Crystal record: Pb4CdTe3S2 (Imm2)

This crystal was modelled from Pb4SnSe5 (Immm) by replacing Sn by Cd, then replacing Se by Te, then replacing 40% of the Te by S in an ordered pattern.

We optimised the atoms and lattice with plane-wave HSE06 in VASP, keeping the symmetry. For comparison we relaxed it with r2SCAN (VASP) and the machine-learned potential MACE-MPA-0.

Computing times, on virtual CPUs of a shared Intel Xeon server
Method | k-points | One run
HSE06 (VASP) | 3×3×3 | 6.2 min on 16 CPUs
r2SCAN (VASP) | 6×6×6 | 5 min on 4 CPUs
r2SCANh (VASP) | 3×3×3 | 3.2 min on 16 CPUs
MACE-MPA-0 | n/a | under 1 s on 1 CPU
One run is the wall time to compute the 10-atom cell from scratch, at fixed geometry with those k-points, plus any analysis of its bands, orbitals and charges, which differs between methods. Semilocal runs correct the energies, forces and stresses of HSE06 (VASP) for a coarse k-mesh, and a single run's time leaves them out.

A machine-learned potential finds that this structure, once disturbed, distorts and gains at least 16 meV per atom. Spin-orbit coupling is left out of the properties listed below, though the crystal holds Pb and Te. The formation energy's elemental references include the S8 molecule. The HSE06 k-mesh is coarse, which can put its gap about 0.1 eV off.

The crystal is orthorhombic (Imm2). Its primitive cell in extended XYZ format, in Å:
10
Lattice="-4.3689 0 0 0 6.2386 0 2.1844 -3.1193 -11.0802" pbc="T T T"
Te -2.184 0 -10.894
Te 0 3.119 -9.102
Te 0 3.119 -4.393
S -2.184 0 -2.031
S -2.184 0 -6.445
Cd 0 0 -0.474
Pb -2.184 3.119 -6.807
Pb 0 0 -4.524
Pb -2.184 3.119 -2.114
Pb 0 0 -8.617

Band gap (eV): HSE06 gives 0.73, r2SCAN gives 0.52
Formation energy (eV/atom): HSE06 gives −0.435, r2SCAN gives −0.503, MACE-MPA-0 gives −0.409
Volume per atom (Å³): HSE06 gives 30.20, r2SCAN gives 30.29, MACE-MPA-0 gives 30.96
Harmonic-mean electron mass (m_e): r2SCAN gives 0.207

In HSE06 the gap is indirect. PBEsol in the program VASP disagrees on the band gap, giving 0.13 eV. LMBJ in the program VASP has no result, as it failed a test of convergence.

At 0 K, MACE-MPA-0 finds it unstable, with imaginary vibration at the zone centre (down to 64i cm⁻¹).